Hf2ZrSnTe6S2 (P2/m)

Hf2ZrSnTe6S2 was derived from Hf2TiSnS8 (P2/m; itself made from SnS2 by substitution) by replacing 75% of the S by Te in an ordered pattern, then replacing Ti by Zr.

Structure relaxed by r2SCAN+rVV10 in the program VASP. Also run on that structure: the hybrid HSE06 (VASP) and TM (VASP). Relaxed separately: rev-vdW-DF2 (VASP).

Computing times, on virtual CPUs of a shared Intel Xeon server
Method | k-points | One run
r2SCAN+rVV10 (VASP) | 3×8×3 | 2.8 min on 12 CPUs
rev-vdW-DF2 (VASP) | 3×8×3 | 1.9 min on 8 CPUs
TM (VASP) | 3×8×3 | 5.5 min on 2 CPUs
HSE06 (VASP) | 4×8×4 | 50 min on 16 CPUs
One run is the wall time to compute the 12-atom cell from scratch, at fixed geometry with those k-points, plus any analysis of its bands, orbitals and charges, which differs between methods. HSE06 (VASP) takes its exact exchange from every second k-point along each axis.

The formation energy's elemental references include the S8 molecule. HSE06 tends to make a metal's bands too wide and its moments too large, so a GGA is often nearer to measurement. TM is Tao and Mo's meta-GGA, which comes from an expansion of the density matrix. The density of states is a broadened average over interpolated bands, and can be 20% or more from the value at the Fermi level itself.

Monoclinic, P2/m (No. 10), with a = 9.470 Å, b = 3.896 Å, c = 9.790 Å, β = 91.3°
Te 2n (0.470, 1/2, 0.292), 2m (0.225, 0, 0.524), 2n (0.033, 1/2, 0.192)
S 2m (0.683, 0, 0.023)
Zr 1e (1/2, 1/2, 0)
Sn 1f (0, 1/2, 1/2)
Hf 2m (0.252, 0, 0.221)

Property | Method and value
Formation energy (eV/atom) | r2SCAN+rVV10 gives −0.969, rev-vdW-DF2 gives −0.840
Volume per atom (Å³) | r2SCAN+rVV10 gives 30.09, rev-vdW-DF2 gives 29.52
Density of states within 0.4 eV of E_F (states/eV per atom) | r2SCAN+rVV10 gives 0.24, HSE06 gives 0.16, rev-vdW-DF2 gives 0.35, TM gives 0.28

It has no band gap in r2SCAN+rVV10. It has none in HSE06 either.